Relaxed structures: WMoS3Te

The amount of Cl in WMoS3Te was varied, by putting it in place of one S atom (site 1 of 3) in cells of 24 and 12 atoms. In each cell the atoms and the lattice relaxed.

Cl substituting for S (site 1 of 3) in WMoS3Te (P3m1), 8.33% Cl, relaxed in PBE+D3(BJ) (GPAW):
{"group": "P3m1", "cell": {"a": 6.464, "c": 12.479}, "sites": [["Cl", "1a", 0, 0, 0.6122], ["Mo", "1a", 0, 0, 0.269], ["Mo", "3d", 0.0002, 0.5001, 0.2689], ["S", "1a", 0, 0, 0.8639], ["S", "1b", "1/3", "2/3", 0.3896], ["S", "3d", 0.0011, 0.5005, 0.6192], ["S", "3d", 0.3336, 0.1668, 0.3895], ["S", "3d", 0.5009, 0.0018, 0.8687], ["Te", "1b", "1/3", "2/3", 0.1126], ["Te", "3d", 0.3332, 0.1666, 0.1126], ["W", "1b", "1/3", "2/3", 0.744], ["W", "3d", 0.3418, 0.1709, 0.744]]}

Cl substituting for S (site 1 of 3) in WMoS3Te (P3m1), 16.7% Cl, spin-polarized, relaxed in PBE+D3(BJ) (GPAW):
12
Lattice="3.2239 0 0 -1.6119 2.792 0 0 0 25.2906" pbc="T T T"
Te 0 1.861 1.352
Mo 1.612 0.931 3.304
S 0 1.861 4.814
Cl 1.612 0.931 7.751
W 0 1.861 9.538
S 1.612 0.931 11.04
Te 0 1.861 14.144
Mo 1.612 0.931 16.096
S 0 1.861 17.605
S 1.612 0.931 20.481
W 0 1.861 22.034
S 1.612 0.931 23.584
